Crystal record: SrNiSn2Si (I4mm)

This crystal was modelled from BaPtSn3 (I4mm) by replacing 33.3% of the Sn by Si in an ordered pattern, then replacing Ba by Sr, then replacing Pt by Ni.

Method
We optimised the atoms and lattice with plane-wave r2SCAN in our DFT code, keeping the symmetry. For comparison we relaxed it with the hybrid HSE06 (our DFT code), PBEsol (our DFT code) and the machine-learned potential PET-OMat-S.

Computing times, on virtual CPUs of a shared AMD EPYC server
Method | k-points | One run
r2SCAN (our DFT code) | 9×9×9 | 58 s on 1 CPU
PBEsol (our DFT code) | 9×9×9 | 35 s on 1 CPU
r2SCAN+rVV10 (our DFT code) | 9×9×9 | 42 s on 1 CPU
MS1 (VASP) | 9×9×9 | not given
HSE06 (our DFT code) | 7×7×7 | 61 s on 4 CPUs
HSE12s (our DFT code) | 7×7×7 | 63 s on 4 CPUs
PET-OMat-S | n/a | under 1 s on 1 CPU
One run is the wall time to compute the 5-atom cell from scratch, at fixed geometry with those k-points, plus any analysis of its bands, orbitals and charges, which differs between methods.

The properties listed below are for a state with no moment on Ni. HSE06 tends to make a metal's bands too wide and its moments too large, so a GGA is often nearer to measurement. The density of states is a broadened average over interpolated bands, and can be 20% or more from the value at the Fermi level itself.

Structure
Tetragonal, I4mm (No. 107), with a = 4.580 Å, c = 10.453 Å
Si 2a (0, 0, 0.4256)
Sn 4b (0, 1/2, 0.2538)
Sr 2a (0, 0, 0.9997)
Ni 2a (0, 0, 0.6383)

Stability
At 0 K, r2SCAN finds no imaginary vibration at the zone centre.

Properties
Property | r2SCAN | HSE06 | PBEsol | PET-OMat-S
Formation energy (eV/atom) | −0.409 | −0.405 | −0.473 | −0.404
Volume per atom (Å³) | 21.93 | 21.76 | 21.42 | 22.35
Bulk modulus (GPa) | n/a | 74 | 75 | 65
Density of states at E_F (states/eV per atom) | 0.30 | 0.25 | 0.31 | n/a
Shear modulus (GPa) | n/a | 43 | 39 | 31
Debye temperature from elasticity (K) | n/a | 311 | 296 | 264
Highest phonon at Γ (cm⁻¹) | 336 | 335 | 349 | 331

It has no band gap in r2SCAN, and the states at the Fermi level are mainly Sn p, Si p and Ni d. It has none in HSE06 or HSE12s either.